Tetragonal Ca2CdZnS4 from first principles

Ca2CdZnS4 was built from Mg2CdZnO4 (P4/mmm; itself made from Mg3ZnO4 by substitution) by replacing Mg by Ca, then replacing O by S.

VASP relaxed the cell in PBE, with PBE PAW potentials (S, Ca_sv, Zn, Cd), a 520 eV cutoff, Gaussian smearing of 0.1 eV. A copy was also relaxed with the machine-learned potential SevenNet-l3i5.

Computing times, on virtual CPUs of a shared server
Method | k-points | One run
PBE (VASP) | 7×7×7 | 2.4 min on 1 CPU
r2SCAN+D4 (VASP) | 7×7×7 | 6.5 min on 4 CPUs
SevenNet-l3i5 | n/a | under 1 s on 1 CPU
One run is the wall time to compute the 8-atom cell from scratch, at fixed geometry with those k-points, plus any analysis of its bands, orbitals and charges, which differs between methods.

A machine-learned potential finds that this structure, once disturbed, distorts and gains at least 56 meV per atom. The density of states is a broadened average over interpolated bands, and can be 20% or more from the value at the Fermi level itself. The orbitals' densities at the program's own Fermi level add up to more than the PBE density of states. Two such values in three are over 10% too low, and some by half. The formation energy's elemental references include the S8 molecule.

Property | Method and value
Formation energy (eV/atom) | PBE gives −1.248, SevenNet-l3i5 gives −1.271
Volume per atom (Å³) | PBE gives 21.32, SevenNet-l3i5 gives 21.35
Bulk modulus (GPa) | PBE gives 63, SevenNet-l3i5 gives 62
Density of states at E_F (states/eV per atom) | PBE gives 0.05
Shear modulus (GPa) | PBE gives 36, SevenNet-l3i5 gives 32
Debye temperature from elasticity (K) | PBE gives 368, SevenNet-l3i5 gives 351

It has no band gap in PBE, and the states at the Fermi level are mainly S p.

At 0 K, SevenNet-l3i5 finds it unstable, with imaginary vibration at the zone centre (down to 138i cm⁻¹).

The crystal is tetragonal (P4/mmm). Its primitive cell in fractional coordinates:
a, b, c = 5.544, 5.544, 5.55 Å; α, β, γ = 90°, 90°, 90°
S 0.5 0 0
S 0.5 0.5 0.5
S 0 0 0.5
S 0 0.5 0
Ca 0 0.5 0.5
Ca 0.5 0 0.5
Zn 0 0 0
Cd 0.5 0.5 0